Relaxed structures: Pd2NiSn4

A uniaxial stress strained Pd2NiSn4 along [1-100]. Positive strain is tensile. Indices refer to the conventional cell of the ordered crystal (R-3m). The atoms and the rest of the lattice relaxed, so that the only stress is the imposed one.

Pd2NiSn4 (R-3m), relaxed in HISS (doubtful: the k-mesh, or the interpolation on it, may be too coarse):
{"group": "R-3m", "cell": {"a": 4.182, "c": 27.526}, "sites": [["Ni", "3a", 0, 0, 0], ["Pd", "6c", 0, 0, 0.0943], ["Sn", "6c", 0, 0, 0.1992], ["Sn", "6c", 0, 0, 0.3742]]}

Pd2NiSn4 (R-3m), +1.5% uniaxial strain along [1-100], relaxed in r2SCAN (doubtful: the k-mesh, or the interpolation on it, may be too coarse):
{"group": "C2/m", "cell": {"a": 7.402, "b": 4.176, "c": 9.511, "beta": 104.84}, "sites": [["Ni", "2a", 0, 0, 0], ["Pd", "4i", 0.0941, 0, 0.2822], ["Sn", "4i", 0.1281, 0.5, 0.8777], ["Sn", "4i", 0.1971, 0, 0.5996]]}

Pd2NiSn4 (R-3m), +1.5% uniaxial strain along [1-100], relaxed in PBEsol (doubtful: the k-mesh, or the interpolation on it, may be too coarse):
{"group": "C2/m", "cell": {"a": 7.368, "b": 4.157, "c": 9.441, "beta": 104.89}, "sites": [["Ni", "2a", 0, 0, 0], ["Pd", "4i", 0.0939, 0, 0.282], ["Sn", "4i", 0.1277, 0.5, 0.8767], ["Sn", "4i", 0.1974, 0, 0.6004]]}

Pd2NiSn4 (R-3m), +1.5% uniaxial strain along [1-100], relaxed in HSE06 (doubtful: the k-mesh, or the interpolation on it, may be too coarse):
{"group": "C2/m", "cell": {"a": 7.39, "b": 4.164, "c": 9.493, "beta": 104.86}, "sites": [["Ni", "2a", 0, 0, 0], ["Pd", "4i", 0.0942, 0, 0.283], ["Sn", "4i", 0.1281, 0.5, 0.8766], ["Sn", "4i", 0.1966, 0, 0.5989]]}

Pd2NiSn4 (R-3m), +1.5% uniaxial strain along [1-100], relaxed in HISS (doubtful: the k-mesh, or the interpolation on it, may be too coarse):
{"group": "C2/m", "cell": {"a": 7.352, "b": 4.139, "c": 9.474, "beta": 104.79}, "sites": [["Ni", "2a", 0, 0, 0], ["Pd", "4i", 0.0944, 0, 0.2834], ["Sn", "4i", 0.1286, 0.5, 0.8774], ["Sn", "4i", 0.1961, 0, 0.5978]]}

Pd2NiSn4 (R-3m), +3% uniaxial strain along [1-100], relaxed in r2SCAN (doubtful: the k-mesh, or the interpolation on it, may be too coarse):
{"group": "C2/m", "cell": {"a": 7.511, "b": 4.141, "c": 9.487, "beta": 104.9}, "sites": [["Ni", "2a", 0, 0, 0], ["Pd", "4i", 0.0942, 0, 0.2826], ["Sn", "4i", 0.1302, 0.5, 0.8773], ["Sn", "4i", 0.1946, 0, 0.5997]]}

Pd2NiSn4 (R-3m), +3% uniaxial strain along [1-100], relaxed in PBEsol (doubtful: the k-mesh, or the interpolation on it, may be too coarse):
{"group": "C2/m", "cell": {"a": 7.477, "b": 4.121, "c": 9.418, "beta": 104.96}, "sites": [["Ni", "2a", 0, 0, 0], ["Pd", "4i", 0.094, 0, 0.2824], ["Sn", "4i", 0.1297, 0.5, 0.8764], ["Sn", "4i", 0.1949, 0, 0.6005]]}

Pd2NiSn4 (R-3m), +3% uniaxial strain along [1-100], relaxed in HSE06 (doubtful: the k-mesh, or the interpolation on it, may be too coarse):
{"group": "C2/m", "cell": {"a": 7.5, "b": 4.116, "c": 9.486, "beta": 104.84}, "sites": [["Ni", "2a", 0, 0, 0], ["Pd", "4i", 0.0946, 0, 0.2833], ["Sn", "4i", 0.1307, 0.5, 0.8766], ["Sn", "4i", 0.1933, 0, 0.599]]}

Pd2NiSn4 (R-3m), +3% uniaxial strain along [1-100], relaxed in HISS (doubtful: the k-mesh, or the interpolation on it, may be too coarse):
{"group": "C2/m", "cell": {"a": 7.461, "b": 4.089, "c": 9.469, "beta": 104.73}, "sites": [["Ni", "2a", 0, 0, 0], ["Pd", "4i", 0.0948, 0, 0.2836], ["Sn", "4i", 0.1314, 0.5, 0.8775], ["Sn", "4i", 0.1926, 0, 0.5978]]}

Pd2NiSn4 (R-3m), +4.5% uniaxial strain along [1-100], relaxed in r2SCAN (doubtful: the k-mesh, or the interpolation on it, may be too coarse):
{"group": "C2/m", "cell": {"a": 7.62, "b": 4.105, "c": 9.465, "beta": 104.96}, "sites": [["Ni", "2a", 0, 0, 0], ["Pd", "4i", 0.0945, 0, 0.283], ["Sn", "4i", 0.1322, 0.5, 0.8769], ["Sn", "4i", 0.192, 0, 0.5997]]}

Pd2NiSn4 (R-3m), +4.5% uniaxial strain along [1-100], relaxed in PBEsol (doubtful: the k-mesh, or the interpolation on it, may be too coarse):
{"group": "C2/m", "cell": {"a": 7.586, "b": 4.084, "c": 9.397, "beta": 105.01}, "sites": [["Ni", "2a", 0, 0, 0], ["Pd", "4i", 0.0942, 0, 0.2828], ["Sn", "4i", 0.1317, 0.5, 0.876], ["Sn", "4i", 0.1923, 0, 0.6005]]}

Pd2NiSn4 (R-3m), +4.5% uniaxial strain along [1-100], relaxed in r2SCAN+rVV10 (doubtful: the k-mesh, or the interpolation on it, may be too coarse):
{"group": "C2/m", "cell": {"a": 7.586, "b": 4.083, "c": 9.424, "beta": 104.94}, "sites": [["Ni", "2a", 0, 0, 0], ["Pd", "4i", 0.0945, 0, 0.283], ["Sn", "4i", 0.1323, 0.5, 0.8768], ["Sn", "4i", 0.1918, 0, 0.5996]]}

Pd2NiSn4 (R-3m), +4.5% uniaxial strain along [1-100], relaxed in HSE06 (doubtful: the k-mesh, or the interpolation on it, may be too coarse):
{"group": "C2/m", "cell": {"a": 7.609, "b": 4.071, "c": 9.477, "beta": 104.81}, "sites": [["Ni", "2a", 0, 0, 0], ["Pd", "4i", 0.0953, 0, 0.2836], ["Sn", "4i", 0.1328, 0.5, 0.8766], ["Sn", "4i", 0.1902, 0, 0.599]]}

Pd2NiSn4 (R-3m), +4.5% uniaxial strain along [1-100], relaxed in HISS (doubtful: the k-mesh, or the interpolation on it, may be too coarse):
{"group": "C2/m", "cell": {"a": 7.57, "b": 4.046, "c": 9.457, "beta": 104.69}, "sites": [["Ni", "2a", 0, 0, 0], ["Pd", "4i", 0.0956, 0, 0.2839], ["Sn", "4i", 0.1334, 0.5, 0.8774], ["Sn", "4i", 0.1895, 0, 0.5978]]}

Pd2NiSn4 (R-3m), +4.5% uniaxial strain along [1-100], other dimensions held, relaxed in r2SCAN (doubtful: the k-mesh, or the interpolation on it, may be too coarse):
{"group": "C2/m", "cell": {"a": 7.62, "b": 4.21, "c": 9.566, "beta": 105.4}, "sites": [["Ni", "2a", 0, 0, 0], ["Pd", "4i", 0.0938, 0, 0.283], ["Sn", "4i", 0.1296, 0.5, 0.877], ["Sn", "4i", 0.1954, 0, 0.6005]]}

Pd2NiSn4 (R-3m), +4.5% uniaxial strain along [1-100], other dimensions held, relaxed in PBEsol (doubtful: the k-mesh, or the interpolation on it, may be too coarse):
{"group": "C2/m", "cell": {"a": 7.586, "b": 4.191, "c": 9.495, "beta": 105.44}, "sites": [["Ni", "2a", 0, 0, 0], ["Pd", "4i", 0.0936, 0, 0.2828], ["Sn", "4i", 0.1291, 0.5, 0.8759], ["Sn", "4i", 0.1957, 0, 0.6014]]}

Pd2NiSn4 (R-3m), +4.5% uniaxial strain along [1-100], other dimensions held, relaxed in HSE06 (doubtful: the k-mesh, or the interpolation on it, may be too coarse):
{"group": "C2/m", "cell": {"a": 7.609, "b": 4.204, "c": 9.537, "beta": 105.42}, "sites": [["Ni", "2a", 0, 0, 0], ["Pd", "4i", 0.0943, 0, 0.2842], ["Sn", "4i", 0.1294, 0.5, 0.8759], ["Sn", "4i", 0.1948, 0, 0.5999]]}

Pd2NiSn4 (R-3m), +4.5% uniaxial strain along [1-100], other dimensions held, relaxed in HISS (doubtful: the k-mesh, or the interpolation on it, may be too coarse):
{"group": "C2/m", "cell": {"a": 7.569, "b": 4.182, "c": 9.515, "beta": 105.38}, "sites": [["Ni", "2a", 0, 0, 0], ["Pd", "4i", 0.0945, 0, 0.2846], ["Sn", "4i", 0.13, 0.5, 0.8768], ["Sn", "4i", 0.1943, 0, 0.5988]]}
